Tetragonal HfZr4TiN6 from first principles

The starting structure is that of ZrN (Fm-3m), with 1/6 of the Zr replaced by Hf and 1/6 of the Zr replaced by Ti in one ordered arrangement.

Method
We optimised the atoms and lattice with plane-wave r2SCAN in our DFT code, keeping the symmetry. For comparison we relaxed it with PBEsol (our DFT code).

Computing times, on virtual CPUs of a shared AMD EPYC server
Method | k-points | One run
r2SCAN (our DFT code) | 10×10×3 | 89 s on 1 CPU
r2SCAN (VASP) | 10×10×3 | not given
PBEsol (our DFT code) | 10×10×3 | 50 s on 1 CPU
OFR2 (VASP) | 10×10×3 | not given
r2SCAN+D3(BJ)-ATM (our DFT code) | 10×10×3 | 68 s on 1 CPU
HSE06 (our DFT code) | 10×10×3 | 2.3 min on 8 CPUs
PBEsol+DMFT (w2dynamics) | 12×12×2 | not given
One run is the wall time to compute the 12-atom cell from scratch, at fixed geometry with those k-points, plus any analysis of its bands, orbitals and charges, which differs between methods. DMFT's k-points and times are for primitive cells, which can have fewer atoms, and one run covers its bands and all the iterations of its loop.

The resistivity is only the part that phonons cause in a perfect, ordered crystal, by the Boltzmann equation with harmonic phonons and no thermal expansion. In tests, half of 74 compounds measured 1.1 to 2 times r2SCAN's value, or 1.2 to 2.1 times PBEsol's, in part from their defects. A quarter measured more, carbides often several times as much, and a few about a third less than was computed. Spin-orbit coupling is left out, and can matter with Hf: in tests with Ta, W, Re, Ir and Pt, leaving it out put the resistivity 4 to 36% low. The mean over directions is the inverse of the mean conductivity, and is near a polycrystal's value.

Structure
The crystal is tetragonal (P4mm). Its primitive cell in fractional coordinates:
a, b, c = 3.202, 3.202, 13.606 Å; α, β, γ = 90°, 90°, 90°
N 0 0 0.9972
N 0.5 0.5 0.1649
N 0 0 0.34
N 0.5 0.5 0.5055
N 0 0 0.6642
N 0.5 0.5 0.8282
Ti 0.5 0.5 0.6683
Zr 0 0 0.1683
Zr 0.5 0.5 0.334
Zr 0 0 0.8244
Zr 0.5 0.5 0.9974
Hf 0 0 0.5076

Properties
Method | Formation energy (eV/atom) | Volume per atom (Å³) | Resistivity from phonons at 300 K (mean over directions), in μΩ cm | Bulk modulus (GPa)
r2SCAN | −1.911 | 11.63 | n/a | n/a
PBEsol | −1.896 | 11.38 | 20.6 | 272

It has no band gap in r2SCAN, and the states at the Fermi level are mainly Zr d and Ti d. It has none in HSE06 either. Dynamical mean-field theory (PBEsol+DMFT in w2dynamics; U = 4.6 eV and J = 0.57 eV on Ti d; a static U of 6 eV on N p) describes the paramagnet at 600 K. Such results depend on U and J, and some true Mott insulators stay metals. The paramagnet is a Fermi liquid. It has a mass enhancement of 1.1 and no large unscreened d moment.

Stability
At 0 K, PBEsol finds no imaginary vibration in a supercell of 384 atoms.